Relaxed structures: RbMg4Bi3

One point defect at a time was put into RbMg4Bi3: Mg vacancy; Rb vacancy; Mg interstitial. The perfect cell has 32 atoms. Its lattice was held, and the atoms relaxed.

A neutral Mg vacancy in RbMg4Bi3 (P4/mmm), 32-atom cell, relaxed in r2SCAN:
{"group": "Imm2", "cell": {"a": 9.595, "b": 9.595, "c": 22.889}, "sites": [["Bi", "4c", 0.2465, 0.5, 0.5], ["Bi", "4c", 0.2498, 0.5, 0.0001], ["Bi", "4d", 0, 0.2471, 0.3443], ["Bi", "4d", 0, 0.2481, 0.8489], ["Bi", "4d", 0, 0.25, 0.1542], ["Bi", "4d", 0, 0.2503, 0.6527], ["Mg", "2a", 0, 0, 0.0797], ["Mg", "2a", 0, 0, 0.4189], ["Mg", "2a", 0, 0, 0.5817], ["Mg", "2a", 0, 0, 0.9214], ["Mg", "2b", 0, 0.5, 0.0834], ["Mg", "2b", 0, 0.5, 0.5804], ["Mg", "2b", 0, 0.5, 0.9183], ["Mg", "8e", 0.2443, 0.2562, 0.4188], ["Mg", "8e", 0.2485, 0.2475, 0.0809], ["Rb", "4c", 0.2463, 0.5, 0.7492], ["Rb", "4c", 0.2479, 0, 0.751]]}

A neutral Mg vacancy in RbMg4Bi3 (P4/mmm), 32-atom cell, relaxed in PBEsol:
{"group": "Imm2", "cell": {"a": 9.551, "b": 9.551, "c": 22.512}, "sites": [["Bi", "4c", 0.243, 0.5, 0.4994], ["Bi", "4c", 0.2498, 0.5, 0], ["Bi", "4d", 0, 0.2476, 0.8456], ["Bi", "4d", 0, 0.2487, 0.3403], ["Bi", "4d", 0, 0.2491, 0.6566], ["Bi", "4d", 0, 0.2495, 0.1582], ["Mg", "2a", 0, 0, 0.0801], ["Mg", "2a", 0, 0, 0.4165], ["Mg", "2a", 0, 0, 0.5824], ["Mg", "2a", 0, 0, 0.9208], ["Mg", "2b", 0, 0.5, 0.0847], ["Mg", "2b", 0, 0.5, 0.5833], ["Mg", "2b", 0, 0.5, 0.9171], ["Mg", "8e", 0.2438, 0.2555, 0.4174], ["Mg", "8e", 0.2485, 0.2474, 0.0822], ["Rb", "4c", 0.2453, 0.5, 0.7491], ["Rb", "4c", 0.247, 0, 0.751]]}

A neutral Rb vacancy in RbMg4Bi3 (P4/mmm), 32-atom cell, relaxed in r2SCAN:
{"group": "I4/mmm", "cell": {"a": 9.595, "c": 22.889}, "sites": [["Bi", "4d", 0, 0.5, 0.25], ["Bi", "4e", 0, 0, 0.2466], ["Bi", "16m", 0.2471, 0.2471, 0.4033], ["Mg", "16n", 0, 0.2473, 0.3303], ["Mg", "16n", 0, 0.2509, 0.1657], ["Rb", "2b", 0, 0, 0.5], ["Rb", "4c", 0, 0.5, 0]]}

A neutral Rb vacancy in RbMg4Bi3 (P4/mmm), 32-atom cell, relaxed in PBEsol:
{"group": "I4/mmm", "cell": {"a": 9.551, "c": 22.512}, "sites": [["Bi", "4d", 0, 0.5, 0.25], ["Bi", "4e", 0, 0, 0.2467], ["Bi", "16m", 0.2475, 0.2475, 0.4073], ["Mg", "16n", 0, 0.2473, 0.332], ["Mg", "16n", 0, 0.2509, 0.1645], ["Rb", "2b", 0, 0, 0.5], ["Rb", "4c", 0, 0.5, 0]]}

A neutral Mg interstitial in RbMg4Bi3 (P4/mmm), 32-atom cell, relaxed in r2SCAN:
{"group": "I4/mmm", "cell": {"a": 9.595, "c": 22.889}, "sites": [["Bi", "4e", 0, 0, 0.1529], ["Bi", "4e", 0, 0, 0.3451], ["Bi", "8g", 0, 0.5, 0.1551], ["Bi", "8h", 0.2482, 0.2482, 0.5], ["Mg", "2b", 0, 0, 0.5], ["Mg", "16n", 0, 0.2505, 0.0823], ["Mg", "16n", 0, 0.2544, 0.4148], ["Rb", "8f", 0.25, 0.25, 0.25]]}

A neutral Mg interstitial in RbMg4Bi3 (P4/mmm), 32-atom cell, relaxed in PBEsol:
{"group": "I4/mmm", "cell": {"a": 9.551, "c": 22.512}, "sites": [["Bi", "4e", 0, 0, 0.1558], ["Bi", "4e", 0, 0, 0.3416], ["Bi", "8g", 0, 0.5, 0.1593], ["Bi", "8h", 0.2468, 0.2468, 0.5], ["Mg", "2b", 0, 0, 0.5], ["Mg", "16n", 0, 0.2511, 0.0831], ["Mg", "16n", 0, 0.2549, 0.4128], ["Rb", "8f", 0.25, 0.25, 0.25]]}
